Computed properties of Mg4CdZnS6 (P2/m)

This crystal was modelled from Mg4CdZnO6 (P2/m; itself made from Mg2ZnO3 by substitution) by replacing O by S.

Method
Structure relaxed by PBEsol in our DFT code. Also run on that structure: the hybrid HSE06 (our DFT code).

Computing times, on virtual CPUs of a shared AMD EPYC server
Method | k-points | One run
PBEsol (our DFT code) | 4×7×3 | 24 s on 1 CPU
r2SCAN (our DFT code) | 4×7×3 | 60 s on 1 CPU
mTASK (VASP) | 4×7×3 | not given
HSE06 (our DFT code) | 2×4×2 | 59 s on 1 CPU
HISS (our DFT code) | 2×4×2 | 65 s on 1 CPU
One run is the wall time to compute the 12-atom cell from scratch, at fixed geometry with those k-points, plus any analysis of its bands, orbitals and charges, which differs between methods.

The formation energy's elemental references include the S8 molecule. For the thermal conductivity, force constants were fitted to randomly displaced supercells, with k-meshes of their own, for the phonons' Boltzmann equation with three-phonon, four-phonon and isotope scattering. The crystal is perfect, ordered and at its 0 K volume, and conduction and scattering by electrons are left out. With PBEsol, half of about 90 measured crystals came within a fifth and nine in ten within a factor of 1.7, not counting the softest and most anharmonic, for which no value is given. Heat that tunnels between modes is added, by Wigner's formula. Where vibrations are sensitive to thermal motion, as here, PBEsol has typically come out a sixth too low. A random alloy can conduct several times less than an ordered one, and tens of times less if its masses differ widely. A learned potential lacks long-range dipole forces, and is typically 10 to 25% from DFT.

Structure
data_Mg4CdZnS6
_symmetry_space_group_name_H-M 'P2/m'
_symmetry_Int_Tables_number 10
_cell_length_a 6.378
_cell_length_b 3.678
_cell_length_c 8.984
_cell_angle_alpha 90
_cell_angle_beta 90.09
_cell_angle_gamma 90
loop_
_atom_site_label
_atom_site_fract_x
_atom_site_fract_y
_atom_site_fract_z
S1 0.1566 0.5 0.8357
S2 0.3219 0 0.1706
S3 0 0 0.5
S4 0.5 0.5 0.5
Mg1 0.1661 0.5 0.3364
Mg2 0.667 0 0.3317
Zn1 0 0 0
Cd1 0.5 0.5 0

Stability
At 0 K, PBEsol finds no imaginary vibration at the zone centre.

Properties
Property | Method and value
Band gap (eV) | PBEsol gives 1.40, HSE06 gives 2.51
Formation energy (eV/atom) | PBEsol gives −1.166
Volume per atom (Å³) | PBEsol gives 17.56
Mean lattice thermal conductivity at 300 K (W/(m K)) | PBEsol gives 1.66

In PBEsol the gap is indirect; the valence edge is mainly S p; the conduction edge is mainly Mg s and Zn s. mTASK in the program VASP disagrees on the band gap, giving 3.23 eV.